Relaxed structures: MoVS3Te

The amount of I in MoVS3Te was varied, by putting it in place of one Te atom (next to 3 Mo) in cells of 36 and 24 atoms. In each cell the atoms and the lattice relaxed.

I substituting for Te (next to 3 Mo) in MoVS3Te (P3m1), 16.7% I, spin-polarized, relaxed in rVV10:
{"group": "P31m", "cell": {"a": 5.734, "c": 25.216}, "sites": [["I", "1a", 0, 0, 0.1916], ["Mo", "3c", 0, 0.3333, 0.6349], ["Mo", "3c", 0, 0.3382, 0.1114], ["S", "1a", 0, 0, 0.0523], ["S", "1a", 0, 0, 0.5735], ["S", "1a", 0, 0, 0.6963], ["S", "2b", "1/3", "2/3", 0.0508], ["S", "2b", "1/3", "2/3", 0.5735], ["S", "2b", "1/3", "2/3", 0.6963], ["S", "3c", 0, 0.3333, 0.9324], ["S", "3c", 0, 0.3333, 0.8159], ["S", "3c", 0, 0.3338, 0.3114], ["Te", "2b", "1/3", "2/3", 0.1904], ["Te", "3c", 0, 0.3333, 0.4422], ["V", "1a", 0, 0, 0.3657], ["V", "1a", 0, 0, 0.8741], ["V", "2b", "1/3", "2/3", 0.3658], ["V", "2b", "1/3", "2/3", 0.8741]]}

I substituting for Te (next to 3 Mo) in MoVS3Te (P3m1), 25% I, spin-polarized, relaxed in rVV10:
24
Lattice="3.3104 0 0 -1.6552 -2.8669 0 0 0 -50.6856" pbc="T T T"
S 0 -1.911 -48.918
V 0 0 -47.451
S 0 -1.911 -45.982
S 0 0 -42.978
Mo 0 -1.911 -41.429
S 0 0 -39.883
Te 0 -1.911 -36.564
V 0 0 -34.625
S 0 -1.911 -33.261
Te 0 0 -30.057
Mo 0 -1.911 -28.082
S 0 0 -26.586
S 0 -1.911 -23.626
V 0 0 -22.16
S 0 -1.911 -20.69
S 0 0 -17.693
Mo 0 -1.911 -16.145
S 0 0 -14.598
Te 0 -1.911 -11.285
V 0 0 -9.351
S 0 -1.911 -7.988
I 0 0 -4.888
Mo 0 -1.911 -2.748
S 0 0 -1.24
